Relaxed structures: Mo4Se5Te3

In Mo4Se5Te3, every Mo atom was replaced by Ti, Sn or W. Each began in the structure of Mo4Se5Te3, and the atoms and the lattice relaxed within its symmetry.

Mo4Se5Te3 (P3m1), relaxed in r2SCAN+rVV10 (our DFT code):
{"group": "P3m1", "cell": {"a": 3.39, "c": 27.019}, "sites": [["Mo", "1b", "1/3", "2/3", 0.1297], ["Mo", "1b", "1/3", "2/3", 0.6227], ["Mo", "1c", "2/3", "1/3", 0.3683], ["Mo", "1c", "2/3", "1/3", 0.8761], ["Se", "1b", "1/3", "2/3", 0.3086], ["Se", "1c", "2/3", "1/3", 0.0694], ["Se", "1c", "2/3", "1/3", 0.1901], ["Se", "1c", "2/3", "1/3", 0.5624], ["Se", "1c", "2/3", "1/3", 0.683], ["Te", "1b", "1/3", "2/3", 0.4373], ["Te", "1b", "1/3", "2/3", 0.8076], ["Te", "1b", "1/3", "2/3", 0.9448]]}

Mo4Se5Te3 (P3m1), relaxed in rVV10 (our DFT code):
{"group": "P3m1", "cell": {"a": 3.445, "c": 27.082}, "sites": [["Mo", "1b", "1/3", "2/3", 0.1299], ["Mo", "1b", "1/3", "2/3", 0.6226], ["Mo", "1c", "2/3", "1/3", 0.3682], ["Mo", "1c", "2/3", "1/3", 0.8762], ["Se", "1b", "1/3", "2/3", 0.3075], ["Se", "1c", "2/3", "1/3", 0.0686], ["Se", "1c", "2/3", "1/3", 0.1911], ["Se", "1c", "2/3", "1/3", 0.5614], ["Se", "1c", "2/3", "1/3", 0.6839], ["Te", "1b", "1/3", "2/3", 0.4382], ["Te", "1b", "1/3", "2/3", 0.8066], ["Te", "1b", "1/3", "2/3", 0.9458]]}

Mo4Se5Te3 (P3m1), relaxed in optB86b-vdW (VASP):
{"group": "P3m1", "cell": {"a": 3.384, "c": 26.861}, "sites": [["Mo", "1b", "1/3", "2/3", 0.1295], ["Mo", "1b", "1/3", "2/3", 0.6228], ["Mo", "1c", "2/3", "1/3", 0.3685], ["Mo", "1c", "2/3", "1/3", 0.876], ["Se", "1b", "1/3", "2/3", 0.3078], ["Se", "1c", "2/3", "1/3", 0.0681], ["Se", "1c", "2/3", "1/3", 0.1908], ["Se", "1c", "2/3", "1/3", 0.5614], ["Se", "1c", "2/3", "1/3", 0.6842], ["Te", "1b", "1/3", "2/3", 0.4387], ["Te", "1b", "1/3", "2/3", 0.8064], ["Te", "1b", "1/3", "2/3", 0.9458]]}

Mo4Se5Te3 (P3m1), relaxed in BEEF-vdW (VASP):
{"group": "P3m1", "cell": {"a": 3.42, "c": 28.232}, "sites": [["Mo", "1b", "1/3", "2/3", 0.1274], ["Mo", "1b", "1/3", "2/3", 0.6235], ["Mo", "1c", "2/3", "1/3", 0.3707], ["Mo", "1c", "2/3", "1/3", 0.8755], ["Se", "1b", "1/3", "2/3", 0.3128], ["Se", "1c", "2/3", "1/3", 0.069], ["Se", "1c", "2/3", "1/3", 0.1858], ["Se", "1c", "2/3", "1/3", 0.5651], ["Se", "1c", "2/3", "1/3", 0.6819], ["Te", "1b", "1/3", "2/3", 0.4374], ["Te", "1b", "1/3", "2/3", 0.8092], ["Te", "1b", "1/3", "2/3", 0.9418]]}

Mo4Se5Te3 (P3m1), relaxed in r2SCAN+rVV10+SOC (our DFT code):
{"group": "P3m1", "cell": {"a": 3.39, "c": 27.009}, "sites": [["Mo", "1b", "1/3", "2/3", 0.1297], ["Mo", "1b", "1/3", "2/3", 0.6227], ["Mo", "1c", "2/3", "1/3", 0.3683], ["Mo", "1c", "2/3", "1/3", 0.8761], ["Se", "1b", "1/3", "2/3", 0.3086], ["Se", "1c", "2/3", "1/3", 0.0694], ["Se", "1c", "2/3", "1/3", 0.1901], ["Se", "1c", "2/3", "1/3", 0.5623], ["Se", "1c", "2/3", "1/3", 0.6831], ["Te", "1b", "1/3", "2/3", 0.4374], ["Te", "1b", "1/3", "2/3", 0.8075], ["Te", "1b", "1/3", "2/3", 0.9448]]}

Mo4Se5Te3 (P3m1), relaxed in optB88-vdW (CP2K):
{"group": "P3m1", "cell": {"a": 3.44, "c": 27.321}, "sites": [["Mo", "1b", "1/3", "2/3", 0.1299], ["Mo", "1b", "1/3", "2/3", 0.6226], ["Mo", "1c", "2/3", "1/3", 0.368], ["Mo", "1c", "2/3", "1/3", 0.8762], ["Se", "1b", "1/3", "2/3", 0.3083], ["Se", "1c", "2/3", "1/3", 0.0695], ["Se", "1c", "2/3", "1/3", 0.1903], ["Se", "1c", "2/3", "1/3", 0.5623], ["Se", "1c", "2/3", "1/3", 0.6831], ["Te", "1b", "1/3", "2/3", 0.4374], ["Te", "1b", "1/3", "2/3", 0.8074], ["Te", "1b", "1/3", "2/3", 0.9451]]}

Ti4Se5Te3 (P3m1), relaxed in rVV10 (our DFT code):
{"group": "P3m1", "cell": {"a": 3.629, "c": 26.16}, "sites": [["Se", "1b", "1/3", "2/3", 0.3087], ["Se", "1c", "2/3", "1/3", 0.0692], ["Se", "1c", "2/3", "1/3", 0.1911], ["Se", "1c", "2/3", "1/3", 0.5616], ["Se", "1c", "2/3", "1/3", 0.6834], ["Te", "1b", "1/3", "2/3", 0.4388], ["Te", "1b", "1/3", "2/3", 0.8059], ["Te", "1b", "1/3", "2/3", 0.9465], ["Ti", "1b", "1/3", "2/3", 0.1304], ["Ti", "1b", "1/3", "2/3", 0.6224], ["Ti", "1c", "2/3", "1/3", 0.3657], ["Ti", "1c", "2/3", "1/3", 0.8763]]}

Ti4Se5Te3 (P3m1), relaxed in BEEF-vdW (VASP):
{"group": "P3m1", "cell": {"a": 3.607, "c": 27.744}, "sites": [["Se", "1b", "1/3", "2/3", 0.3129], ["Se", "1c", "2/3", "1/3", 0.0713], ["Se", "1c", "2/3", "1/3", 0.1864], ["Se", "1c", "2/3", "1/3", 0.5659], ["Se", "1c", "2/3", "1/3", 0.681], ["Te", "1b", "1/3", "2/3", 0.4357], ["Te", "1b", "1/3", "2/3", 0.8095], ["Te", "1b", "1/3", "2/3", 0.9424], ["Ti", "1b", "1/3", "2/3", 0.129], ["Ti", "1b", "1/3", "2/3", 0.6233], ["Ti", "1c", "2/3", "1/3", 0.3664], ["Ti", "1c", "2/3", "1/3", 0.876]]}

Sn4Se5Te3 (P3m1), unstable to distortion according to a learned potential, relaxed in r2SCAN+rVV10 (our DFT code):
{"group": "P3m1", "cell": {"a": 3.947, "c": 24.095}, "sites": [["Se", "1b", "1/3", "2/3", 0.3035], ["Se", "1c", "2/3", "1/3", 0.0516], ["Se", "1c", "2/3", "1/3", 0.1958], ["Se", "1c", "2/3", "1/3", 0.5456], ["Se", "1c", "2/3", "1/3", 0.6909], ["Sn", "1b", "1/3", "2/3", 0.1282], ["Sn", "1b", "1/3", "2/3", 0.6218], ["Sn", "1c", "2/3", "1/3", 0.3705], ["Sn", "1c", "2/3", "1/3", 0.8774], ["Te", "1b", "1/3", "2/3", 0.4552], ["Te", "1b", "1/3", "2/3", 0.7995], ["Te", "1b", "1/3", "2/3", 0.9601]]}

Sn4Se5Te3 (P3m1), unstable to distortion according to a learned potential, relaxed in rVV10 (our DFT code):
{"group": "P3m1", "cell": {"a": 4.063, "c": 24.371}, "sites": [["Se", "1b", "1/3", "2/3", 0.3015], ["Se", "1c", "2/3", "1/3", 0.0498], ["Se", "1c", "2/3", "1/3", 0.1973], ["Se", "1c", "2/3", "1/3", 0.5439], ["Se", "1c", "2/3", "1/3", 0.6925], ["Sn", "1b", "1/3", "2/3", 0.13], ["Sn", "1b", "1/3", "2/3", 0.6234], ["Sn", "1c", "2/3", "1/3", 0.3679], ["Sn", "1c", "2/3", "1/3", 0.8763], ["Te", "1b", "1/3", "2/3", 0.4569], ["Te", "1b", "1/3", "2/3", 0.7985], ["Te", "1b", "1/3", "2/3", 0.9619]]}

Sn4Se5Te3 (P3m1), unstable to distortion according to a learned potential, relaxed in BEEF-vdW (VASP):
{"group": "P3m1", "cell": {"a": 4.03, "c": 26.008}, "sites": [["Se", "1b", "1/3", "2/3", 0.3111], ["Se", "1c", "2/3", "1/3", 0.0405], ["Se", "1c", "2/3", "1/3", 0.1877], ["Se", "1c", "2/3", "1/3", 0.5363], ["Se", "1c", "2/3", "1/3", 0.6846], ["Sn", "1b", "1/3", "2/3", 0.1274], ["Sn", "1b", "1/3", "2/3", 0.6238], ["Sn", "1c", "2/3", "1/3", 0.3709], ["Sn", "1c", "2/3", "1/3", 0.8783], ["Te", "1b", "1/3", "2/3", 0.4637], ["Te", "1b", "1/3", "2/3", 0.8084], ["Te", "1b", "1/3", "2/3", 0.9673]]}

W4Se5Te3 (P3m1), relaxed in rVV10 (our DFT code):
{"group": "P3m1", "cell": {"a": 3.44, "c": 27.207}, "sites": [["Se", "1b", "1/3", "2/3", 0.3076], ["Se", "1c", "2/3", "1/3", 0.0686], ["Se", "1c", "2/3", "1/3", 0.1911], ["Se", "1c", "2/3", "1/3", 0.5614], ["Se", "1c", "2/3", "1/3", 0.6838], ["Te", "1b", "1/3", "2/3", 0.4383], ["Te", "1b", "1/3", "2/3", 0.8066], ["Te", "1b", "1/3", "2/3", 0.9459], ["W", "1b", "1/3", "2/3", 0.1298], ["W", "1b", "1/3", "2/3", 0.6226], ["W", "1c", "2/3", "1/3", 0.3683], ["W", "1c", "2/3", "1/3", 0.8762]]}

W4Se5Te3 (P3m1), relaxed in optB86b-vdW (VASP):
{"group": "P3m1", "cell": {"a": 3.382, "c": 27.0}, "sites": [["Se", "1b", "1/3", "2/3", 0.3078], ["Se", "1c", "2/3", "1/3", 0.0682], ["Se", "1c", "2/3", "1/3", 0.1908], ["Se", "1c", "2/3", "1/3", 0.5614], ["Se", "1c", "2/3", "1/3", 0.684], ["Te", "1b", "1/3", "2/3", 0.4388], ["Te", "1b", "1/3", "2/3", 0.8063], ["Te", "1b", "1/3", "2/3", 0.9458], ["W", "1b", "1/3", "2/3", 0.1295], ["W", "1b", "1/3", "2/3", 0.6227], ["W", "1c", "2/3", "1/3", 0.3687], ["W", "1c", "2/3", "1/3", 0.876]]}

W4Se5Te3 (P3m1), relaxed in BEEF-vdW (VASP):
{"group": "P3m1", "cell": {"a": 3.415, "c": 28.475}, "sites": [["Se", "1b", "1/3", "2/3", 0.3127], ["Se", "1c", "2/3", "1/3", 0.0693], ["Se", "1c", "2/3", "1/3", 0.1857], ["Se", "1c", "2/3", "1/3", 0.5654], ["Se", "1c", "2/3", "1/3", 0.6818], ["Te", "1b", "1/3", "2/3", 0.4369], ["Te", "1b", "1/3", "2/3", 0.8094], ["Te", "1b", "1/3", "2/3", 0.9417], ["W", "1b", "1/3", "2/3", 0.1275], ["W", "1b", "1/3", "2/3", 0.6236], ["W", "1c", "2/3", "1/3", 0.3705], ["W", "1c", "2/3", "1/3", 0.8755]]}

W4Se5Te3 (P3m1), relaxed in r2SCAN+rVV10+SOC (our DFT code):
{"group": "P3m1", "cell": {"a": 3.384, "c": 27.12}, "sites": [["Se", "1b", "1/3", "2/3", 0.3086], ["Se", "1c", "2/3", "1/3", 0.0693], ["Se", "1c", "2/3", "1/3", 0.19], ["Se", "1c", "2/3", "1/3", 0.5623], ["Se", "1c", "2/3", "1/3", 0.683], ["Te", "1b", "1/3", "2/3", 0.4375], ["Te", "1b", "1/3", "2/3", 0.8074], ["Te", "1b", "1/3", "2/3", 0.9449], ["W", "1b", "1/3", "2/3", 0.1297], ["W", "1b", "1/3", "2/3", 0.6226], ["W", "1c", "2/3", "1/3", 0.3685], ["W", "1c", "2/3", "1/3", 0.8761]]}

W4Se5Te3 (P3m1), relaxed in optB88-vdW (CP2K):
{"group": "P3m1", "cell": {"a": 3.43, "c": 27.444}, "sites": [["Se", "1b", "1/3", "2/3", 0.3084], ["Se", "1c", "2/3", "1/3", 0.0698], ["Se", "1c", "2/3", "1/3", 0.1902], ["Se", "1c", "2/3", "1/3", 0.5624], ["Se", "1c", "2/3", "1/3", 0.6828], ["Te", "1b", "1/3", "2/3", 0.4372], ["Te", "1b", "1/3", "2/3", 0.8074], ["Te", "1b", "1/3", "2/3", 0.945], ["W", "1b", "1/3", "2/3", 0.13], ["W", "1b", "1/3", "2/3", 0.6225], ["W", "1c", "2/3", "1/3", 0.3681], ["W", "1c", "2/3", "1/3", 0.8762]]}

Ti4Se5Te3 (P3m1), held on the lattice of Mo4Se5Te3, relaxed in r2SCAN+rVV10 (our DFT code):
{"group": "P3m1", "cell": {"a": 3.39, "c": 27.013}, "sites": [["Se", "1b", "1/3", "2/3", 0.3076], ["Se", "1c", "2/3", "1/3", 0.0704], ["Se", "1c", "2/3", "1/3", 0.1904], ["Se", "1c", "2/3", "1/3", 0.5629], ["Se", "1c", "2/3", "1/3", 0.6829], ["Te", "1b", "1/3", "2/3", 0.4377], ["Te", "1b", "1/3", "2/3", 0.8059], ["Te", "1b", "1/3", "2/3", 0.9475], ["Ti", "1b", "1/3", "2/3", 0.1306], ["Ti", "1b", "1/3", "2/3", 0.6227], ["Ti", "1c", "2/3", "1/3", 0.3647], ["Ti", "1c", "2/3", "1/3", 0.8767]]}

Ti4Se5Te3 (P3m1), held on the lattice of Mo4Se5Te3, relaxed in rVV10 (our DFT code):
{"group": "P3m1", "cell": {"a": 3.445, "c": 27.08}, "sites": [["Se", "1b", "1/3", "2/3", 0.3067], ["Se", "1c", "2/3", "1/3", 0.07], ["Se", "1c", "2/3", "1/3", 0.1913], ["Se", "1c", "2/3", "1/3", 0.562], ["Se", "1c", "2/3", "1/3", 0.6834], ["Te", "1b", "1/3", "2/3", 0.4386], ["Te", "1b", "1/3", "2/3", 0.805], ["Te", "1b", "1/3", "2/3", 0.9485], ["Ti", "1b", "1/3", "2/3", 0.1309], ["Ti", "1b", "1/3", "2/3", 0.6225], ["Ti", "1c", "2/3", "1/3", 0.3643], ["Ti", "1c", "2/3", "1/3", 0.8767]]}

Ti4Se5Te3 (P3m1), held on the lattice of Mo4Se5Te3, relaxed in BEEF-vdW (VASP):
{"group": "P3m1", "cell": {"a": 3.42, "c": 28.21}, "sites": [["Se", "1b", "1/3", "2/3", 0.3108], ["Se", "1c", "2/3", "1/3", 0.0701], ["Se", "1c", "2/3", "1/3", 0.1864], ["Se", "1c", "2/3", "1/3", 0.5658], ["Se", "1c", "2/3", "1/3", 0.6822], ["Te", "1b", "1/3", "2/3", 0.4372], ["Te", "1b", "1/3", "2/3", 0.8075], ["Te", "1b", "1/3", "2/3", 0.9451], ["Ti", "1b", "1/3", "2/3", 0.1285], ["Ti", "1b", "1/3", "2/3", 0.6239], ["Ti", "1c", "2/3", "1/3", 0.3662], ["Ti", "1c", "2/3", "1/3", 0.8763]]}
